Crystal record: Sr3NbRu2O9 (Cmmm)

The starting structure is that of SrRuO3 (Pm-3m), with 1/3 of the Ru replaced by Nb in one ordered arrangement.

We optimised the atoms and lattice with plane-wave PBE in VASP, keeping the symmetry. We then ran LDA (Quantum ESPRESSO) on the result. For comparison we relaxed it with the machine-learned potential MACE-MPA-0.

Computing times, on virtual CPUs of a shared server
Method | k-points | One run
PBE (VASP) | 6×6×8 | not given
LDA (Quantum ESPRESSO) | 6×6×8 | 9.2 min on 16 CPUs
MACE-MPA-0 | n/a | under 1 s on 1 CPU
One run is the wall time to compute the 15-atom cell from scratch, at fixed geometry with those k-points, plus any analysis of its bands, orbitals and charges, which differs between methods.

A machine-learned potential finds that this structure, once disturbed, distorts and gains at least 10 meV per atom. The density of states is a broadened average over interpolated bands, and can be 20% or more from the value at the Fermi level itself. PBE often misses the gap of magnetic compounds like this one. The spins were started parallel, and another order may lie lower.

Formation energy (eV/atom): PBE gives −2.218, MACE-MPA-0 gives −2.290
Spin moment per atom (μB): PBE gives 0.19, LDA gives 0.11
Volume per atom (Å³): PBE gives 12.78, MACE-MPA-0 gives 13.04
Bulk modulus (GPa): MACE-MPA-0 gives 154
Density of states within 0.4 eV of E_F (states/eV per atom): PBE gives 0.36, LDA gives 0.47

It has no band gap in PBE, and the states at the Fermi level are mainly Ru d and O p.

At 0 K, MACE-MPA-0 finds it unstable, with imaginary vibration at the zone centre (down to 66i cm⁻¹).

The crystal is orthorhombic (Cmmm). Its primitive cell in fractional coordinates:
a, b, c = 8.94, 8.94, 4.003 Å; α, β, γ = 90°, 90°, 143.17°
O 0.8354 0.1646 0.5
O 0 0.5 0
O 0.5 0 0
O 0.1646 0.8354 0.5
O 0.3326 0.1697 0
O 0.8303 0.6674 0
O 0.5 0.5 0.5
O 0.6674 0.8303 0
O 0.1697 0.3326 0
Sr 0.6762 0.3238 0.5
Sr 0 0 0.5
Sr 0.3238 0.6762 0.5
Nb 0.5 0.5 0
Ru 0.8344 0.1656 0
Ru 0.1656 0.8344 0